Relaxed structures: TaNbW2Mo8

Biaxial strain was applied to TaNbW2Mo8 in the (100) plane. Positive strain is tensile. Indices refer to the conventional cell of the ordered crystal (P-1). The atoms and the rest of the lattice relaxed, so that the only stress is the imposed one.

TaNbW2Mo8 (P-1), relaxed in BEEF-vdW (VASP):
{"group": "P-1", "cell": {"a": 5.295, "b": 6.383, "c": 6.97, "alpha": 103.27, "beta": 110.32, "gamma": 107.54}, "sites": [["Mo", "2i", 0.0012, 0.1664, 0.663], ["Mo", "2i", 0.0016, 0.666, 0.6631], ["Mo", "2i", 0.4956, 0.0821, 0.8317], ["Mo", "2i", 0.4965, 0.5816, 0.8312], ["Nb", "1c", 0, 0.5, 0], ["Ta", "1a", 0, 0, 0], ["W", "2i", 0.499, 0.2495, 0.4989]]}

TaNbW2Mo8 (P-1), -1.2% biaxial strain in the (100) plane, relaxed in r2SCAN (our DFT code):
{"group": "P-1", "cell": {"a": 5.296, "b": 6.273, "c": 6.848, "alpha": 103.25, "beta": 109.95, "gamma": 107.24}, "sites": [["Mo", "2i", 0.0018, 0.1665, 0.6631], ["Mo", "2i", 0.0022, 0.6662, 0.6632], ["Mo", "2i", 0.4952, 0.0819, 0.8314], ["Mo", "2i", 0.4961, 0.5816, 0.8308], ["Nb", "1c", 0, 0.5, 0], ["Ta", "1a", 0, 0, 0], ["W", "2i", 0.499, 0.2494, 0.4989]]}

TaNbW2Mo8 (P-1), -1.2% biaxial strain in the (100) plane, relaxed in PBEsol (our DFT code):
{"group": "P-1", "cell": {"a": 5.26, "b": 6.234, "c": 6.81, "alpha": 103.31, "beta": 109.96, "gamma": 107.22}, "sites": [["Mo", "2i", 0.002, 0.1667, 0.6634], ["Mo", "2i", 0.0023, 0.6663, 0.6635], ["Mo", "2i", 0.4959, 0.0822, 0.8317], ["Mo", "2i", 0.4967, 0.5818, 0.8312], ["Nb", "1c", 0, 0.5, 0], ["Ta", "1a", 0, 0, 0], ["W", "2i", 0.4991, 0.2495, 0.499]]}

TaNbW2Mo8 (P-1), -1.2% biaxial strain in the (100) plane, relaxed in HSE06 (our DFT code):
{"group": "P-1", "cell": {"a": 5.275, "b": 6.244, "c": 6.812, "alpha": 103.19, "beta": 109.94, "gamma": 107.24}, "sites": [["Mo", "2i", 0.0024, 0.1667, 0.6628], ["Mo", "2i", 0.0028, 0.6661, 0.6629], ["Mo", "2i", 0.4944, 0.0818, 0.8314], ["Mo", "2i", 0.4951, 0.5813, 0.8308], ["Nb", "1c", 0, 0.5, 0], ["Ta", "1a", 0, 0, 0], ["W", "2i", 0.499, 0.2495, 0.4989]]}

TaNbW2Mo8 (P-1), +1.2% biaxial strain in the (100) plane, relaxed in r2SCAN (our DFT code):
{"group": "P-1", "cell": {"a": 5.244, "b": 6.426, "c": 7.014, "alpha": 103.25, "beta": 110.66, "gamma": 107.86}, "sites": [["Mo", "2i", 0.0009, 0.166, 0.6626], ["Mo", "2i", 0.0013, 0.6659, 0.6627], ["Mo", "2i", 0.4954, 0.0819, 0.8315], ["Mo", "2i", 0.4963, 0.5816, 0.831], ["Nb", "1c", 0, 0.5, 0], ["Ta", "1a", 0, 0, 0], ["W", "2i", 0.4989, 0.2495, 0.4988]]}

TaNbW2Mo8 (P-1), +1.2% biaxial strain in the (100) plane, relaxed in PBEsol (our DFT code):
{"group": "P-1", "cell": {"a": 5.209, "b": 6.385, "c": 6.975, "alpha": 103.31, "beta": 110.68, "gamma": 107.83}, "sites": [["Mo", "2i", 0.001, 0.1662, 0.6629], ["Mo", "2i", 0.0014, 0.666, 0.663], ["Mo", "2i", 0.4959, 0.0821, 0.8317], ["Mo", "2i", 0.4967, 0.5817, 0.8313], ["Nb", "1c", 0, 0.5, 0], ["Ta", "1a", 0, 0, 0], ["W", "2i", 0.4991, 0.2495, 0.499]]}

TaNbW2Mo8 (P-1), +1.2% biaxial strain in the (100) plane, relaxed in HSE06 (our DFT code):
{"group": "P-1", "cell": {"a": 5.226, "b": 6.396, "c": 6.978, "alpha": 103.19, "beta": 110.63, "gamma": 107.83}, "sites": [["Mo", "2i", 0.0016, 0.1663, 0.6623], ["Mo", "2i", 0.0019, 0.6658, 0.6623], ["Mo", "2i", 0.4946, 0.0818, 0.8317], ["Mo", "2i", 0.4954, 0.5812, 0.8311], ["Nb", "1c", 0, 0.5, 0], ["Ta", "1a", 0, 0, 0], ["W", "2i", 0.4989, 0.2495, 0.4988]]}

TaNbW2Mo8 (P-1), +2.4% biaxial strain in the (100) plane, relaxed in r2SCAN (our DFT code):
{"group": "P-1", "cell": {"a": 5.222, "b": 6.502, "c": 7.097, "alpha": 103.25, "beta": 111.01, "gamma": 108.16}, "sites": [["Mo", "2i", 0.0006, 0.1659, 0.6625], ["Mo", "2i", 0.0009, 0.6658, 0.6625], ["Mo", "2i", 0.4953, 0.0818, 0.8316], ["Mo", "2i", 0.4962, 0.5815, 0.831], ["Nb", "1c", 0, 0.5, 0], ["Ta", "1a", 0, 0, 0], ["W", "2i", 0.4989, 0.2495, 0.4988]]}

TaNbW2Mo8 (P-1), +2.4% biaxial strain in the (100) plane, relaxed in PBEsol (our DFT code):
{"group": "P-1", "cell": {"a": 5.187, "b": 6.461, "c": 7.058, "alpha": 103.31, "beta": 111.03, "gamma": 108.12}, "sites": [["Mo", "2i", 0.0007, 0.1661, 0.6628], ["Mo", "2i", 0.001, 0.6659, 0.6628], ["Mo", "2i", 0.4958, 0.0821, 0.8317], ["Mo", "2i", 0.4966, 0.5817, 0.8313], ["Nb", "1c", 0, 0.5, 0], ["Ta", "1a", 0, 0, 0], ["W", "2i", 0.4991, 0.2496, 0.499]]}

TaNbW2Mo8 (P-1), +2.4% biaxial strain in the (100) plane, relaxed in BEEF-vdW (VASP):
{"group": "P-1", "cell": {"a": 5.251, "b": 6.536, "c": 7.137, "alpha": 103.27, "beta": 111.01, "gamma": 108.13}, "sites": [["Mo", "2i", 0.0005, 0.166, 0.6628], ["Mo", "2i", 0.0009, 0.6658, 0.6628], ["Mo", "2i", 0.4955, 0.082, 0.8317], ["Mo", "2i", 0.4964, 0.5815, 0.8312], ["Nb", "1c", 0, 0.5, 0], ["Ta", "1a", 0, 0, 0], ["W", "2i", 0.499, 0.2495, 0.4989]]}

TaNbW2Mo8 (P-1), +2.4% biaxial strain in the (100) plane, relaxed in HSE06 (our DFT code):
{"group": "P-1", "cell": {"a": 5.205, "b": 6.472, "c": 7.061, "alpha": 103.19, "beta": 110.97, "gamma": 108.15}, "sites": [["Mo", "2i", 0.0012, 0.1661, 0.6621], ["Mo", "2i", 0.0015, 0.6657, 0.662], ["Mo", "2i", 0.4945, 0.0818, 0.8318], ["Mo", "2i", 0.4954, 0.5811, 0.8313], ["Nb", "1c", 0, 0.5, 0], ["Ta", "1a", 0, 0, 0], ["W", "2i", 0.4989, 0.2495, 0.4988]]}

TaNbW2Mo8 (P-1), +2.4% biaxial strain in the (100) plane, other dimensions held, relaxed in r2SCAN (our DFT code):
{"group": "P-1", "cell": {"a": 5.303, "b": 6.502, "c": 7.097, "alpha": 103.25, "beta": 110.68, "gamma": 107.85}, "sites": [["Mo", "2i", 0.0006, 0.1658, 0.6622], ["Mo", "2i", 0.001, 0.6658, 0.6623], ["Mo", "2i", 0.495, 0.0816, 0.8312], ["Mo", "2i", 0.4959, 0.5814, 0.8306], ["Nb", "1c", 0, 0.5, 0], ["Ta", "1a", 0, 0, 0], ["W", "2i", 0.4989, 0.2495, 0.4987]]}

TaNbW2Mo8 (P-1), +2.4% biaxial strain in the (100) plane, other dimensions held, relaxed in PBEsol (our DFT code):
{"group": "P-1", "cell": {"a": 5.266, "b": 6.461, "c": 7.058, "alpha": 103.31, "beta": 110.7, "gamma": 107.83}, "sites": [["Mo", "2i", 0.0007, 0.166, 0.6626], ["Mo", "2i", 0.0011, 0.6659, 0.6626], ["Mo", "2i", 0.4956, 0.0818, 0.8314], ["Mo", "2i", 0.4964, 0.5816, 0.8309], ["Nb", "1c", 0, 0.5, 0], ["Ta", "1a", 0, 0, 0], ["W", "2i", 0.4991, 0.2495, 0.4989]]}

TaNbW2Mo8 (P-1), +2.4% biaxial strain in the (100) plane, other dimensions held, relaxed in HSE06 (our DFT code):
{"group": "P-1", "cell": {"a": 5.285, "b": 6.472, "c": 7.061, "alpha": 103.19, "beta": 110.66, "gamma": 107.82}, "sites": [["Mo", "2i", 0.0014, 0.1661, 0.6619], ["Mo", "2i", 0.0017, 0.6657, 0.6619], ["Mo", "2i", 0.494, 0.0815, 0.8314], ["Mo", "2i", 0.4949, 0.581, 0.8307], ["Nb", "1c", 0, 0.5, 0], ["Ta", "1a", 0, 0, 0], ["W", "2i", 0.4989, 0.2495, 0.4988]]}
